Relaxed structures: Pt2Au

Films of Pt2Au with (110) faces were cut to different thicknesses. Each has the bulk's composition, and bare surfaces. Indices refer to the conventional cell of the ordered crystal (I4/mmm). On the cubic axes of the simpler crystal in which Pt and Au aren't told apart, (110) is of the type {100}. The in-plane lattice was held at the bulk's, and all atoms relaxed.

Pt2Au (I4/mmm), relaxed in r2SCAN:
{"group": "I4/mmm", "cell": {"a": 2.812, "c": 12.134}, "sites": [["Au", "2a", 0, 0, 0], ["Pt", "4e", 0, 0, 0.3295]]}

The (110) surface of Pt2Au (I4/mmm), 4.0 Å film, relaxed in r2SCAN:
6
Lattice="3.9773 0 0 -1.9887 6.0671 0 0 0 14.9807" pbc="T T F"
Au 1.989 0 6.422
Pt 0 2.069 6.569
Pt 1.989 3.998 6.569
Pt 1.989 2.069 8.412
Pt 0 3.998 8.412
Au 0 0 8.558

The (110) surface of Pt2Au (I4/mmm), 4.0 Å film, relaxed in PBEsol:
6
Lattice="3.9615 0 0 -1.9808 5.9871 0 0 0 14.9807" pbc="T T F"
Au 1.981 0 6.434
Pt 0 2.034 6.573
Pt 1.981 3.953 6.573
Pt 1.981 2.034 8.408
Pt 0 3.953 8.408
Au 0 0 8.547

The (110) surface of Pt2Au (I4/mmm), 5.9 Å film, relaxed in r2SCAN:
9
Lattice="3.9773 0 0 -1.9887 6.0671 0 0 0 16.9615" pbc="T T F"
Au 1.989 0 6.328
Pt 0 2.054 6.625
Pt 1.989 4.013 6.625
Au 0 0 8.481
Pt 1.989 1.991 8.481
Pt 0 4.076 8.481
Pt 0 2.054 10.336
Pt 1.989 4.013 10.336
Au 1.989 0 10.633

The (110) surface of Pt2Au (I4/mmm), 5.9 Å film, relaxed in PBEsol:
9
Lattice="3.9615 0 0 -1.9808 5.9871 0 0 0 16.9615" pbc="T T F"
Au 1.981 0 6.349
Pt 0 2.03 6.626
Pt 1.981 3.957 6.626
Au 0 0 8.481
Pt 1.981 1.965 8.481
Pt 0 4.022 8.481
Pt 0 2.03 10.336
Pt 1.981 3.957 10.336
Au 1.981 0 10.612

The (110) surface of Pt2Au (I4/mmm), 7.9 Å film, relaxed in r2SCAN:
12
Lattice="3.9773 0 0 -1.9887 6.0671 0 0 0 18.9422" pbc="T T F"
Au 1.989 0 6.372
Pt 0 2.071 6.609
Pt 1.989 3.996 6.609
Au 0 0 8.452
Pt 1.989 2.034 8.505
Pt 0 4.033 8.505
Pt 0 2.034 10.437
Pt 1.989 4.033 10.437
Au 1.989 0 10.49
Pt 1.989 2.071 12.333
Pt 0 3.996 12.333
Au 0 0 12.571

The (110) surface of Pt2Au (I4/mmm), 7.9 Å film, relaxed in PBEsol:
12
Lattice="3.9615 0 0 -1.9808 5.9871 0 0 0 18.9422" pbc="T T F"
Au 1.981 0 6.395
Pt 0 2.041 6.614
Pt 1.981 3.946 6.614
Au 0 0 8.459
Pt 1.981 2.008 8.504
Pt 0 3.979 8.504
Pt 0 2.008 10.438
Pt 1.981 3.979 10.438
Au 1.981 0 10.483
Pt 1.981 2.041 12.328
Pt 0 3.946 12.328
Au 0 0 12.547

The (110) surface of Pt2Au (I4/mmm), 9.9 Å film, relaxed in r2SCAN:
15
Lattice="3.9773 0 0 -1.9887 6.0671 0 0 0 20.923" pbc="T T F"
Au 1.989 0 6.369
Pt 0 2.082 6.6
Pt 1.989 3.985 6.6
Au 0 0 8.453
Pt 1.989 2.036 8.505
Pt 0 4.031 8.505
Au 1.989 0 10.461
Pt 0 2.065 10.461
Pt 1.989 4.002 10.461
Pt 1.989 2.036 12.418
Pt 0 4.031 12.418
Au 0 0 12.47
Pt 0 2.082 14.323
Pt 1.989 3.985 14.323
Au 1.989 0 14.554

The (110) surface of Pt2Au (I4/mmm), 9.9 Å film, relaxed in PBEsol:
15
Lattice="3.9615 0 0 -1.9808 5.9871 0 0 0 20.923" pbc="T T F"
Au 1.981 0 6.4
Pt 0 2.049 6.611
Pt 1.981 3.938 6.611
Au 0 0 8.466
Pt 1.981 2.009 8.509
Pt 0 3.978 8.509
Au 1.981 0 10.461
Pt 0 2.034 10.461
Pt 1.981 3.954 10.461
Pt 1.981 2.009 12.414
Pt 0 3.978 12.414
Au 0 0 12.457
Pt 0 2.049 14.312
Pt 1.981 3.938 14.312
Au 1.981 0 14.523
